Crystal record: Pd5Ru (Cmmm)

Pd5Ru was built from Pt5Ni (Cmmm) by replacing Ni by Ru, then replacing Pt by Pd.

How was it computed?
VASP relaxed the cell in r2SCAN, with PBE PAW potentials (Ru_pv, Pd), a 450 eV cutoff, Gaussian smearing of 0.1 eV. A copy was also relaxed with PBEsol (VASP), the machine-learned potential SevenNet-0 and GAM (VASP).

Computing times, on virtual CPUs of a shared Intel Xeon server
Method | k-points | One run
r2SCAN (VASP) | 10×10×10 | not given
r2SCAN (GPAW) | 10×10×10 | 13 min on 8 CPUs
PBEsol (VASP) | 10×10×10 | not given
GAM (VASP) | 10×10×10 | not given
revTPSS (VASP) | 10×10×10 | not given
SevenNet-0 | n/a | under 1 s on 1 CPU
PBEsol+DMFT (w2dynamics) | 10×10×10 | not given
One run is the wall time to compute the 6-atom cell from scratch, at fixed geometry with those k-points, plus any analysis of its bands, orbitals and charges, which differs between methods. DMFT's k-points and times are for primitive cells, which can have fewer atoms, and one run covers its bands and all the iterations of its loop.

GAM is a nonseparable gradient functional of the Minnesota family, made for molecules, including those with transition metals. The density of states is a broadened average over interpolated bands, and can be 20% or more from the value at the Fermi level itself.

What does the calculation predict?
Method | Formation energy (eV/atom) | Volume per atom (Å³) | Bulk modulus (GPa) | Density of states within 0.4 eV of E_F (states/eV per atom)
r2SCAN | 0.125 | 14.71 | n/a | 1.49
PBEsol | 0.112 | 14.31 | n/a | 1.53
SevenNet-0 | 0.140 | 15.25 | 184 | n/a
GAM | 0.146 | 15.56 | n/a | 1.75

It has no band gap in r2SCAN, and the states at the Fermi level are mainly Pd d and Ru d. Dynamical mean-field theory (PBEsol+DMFT in w2dynamics; U = 5.1 eV and J = 0.7 eV on Pd d; U = 4.7 eV and J = 0.62 eV on Ru d) describes the paramagnet at 600 K. Such results depend on U and J. The paramagnet is a metal whose quasiparticles are damped, so its mass enhancement is rough. It has a mass enhancement of 1.6 and unscreened d moments of up to 1.0 μB.

What is known of its stability?
At 0 K, SevenNet-0 finds it unstable, with imaginary vibration at the zone centre (down to 63i cm⁻¹). In r2SCAN it is unstable against its elements.

Where are the atoms?
The crystal is orthorhombic (Cmmm). Its primitive cell in extended XYZ format, in Å:
6
Lattice="1.9481 -5.8516 0 1.9481 5.8516 0 0 0 3.8708" pbc="T T T"
Ru 0 0 0
Pd 1.948 0 1.935
Pd 1.948 -1.904 0
Pd 1.948 1.904 0
Pd 1.948 -3.938 1.935
Pd 1.948 3.938 1.935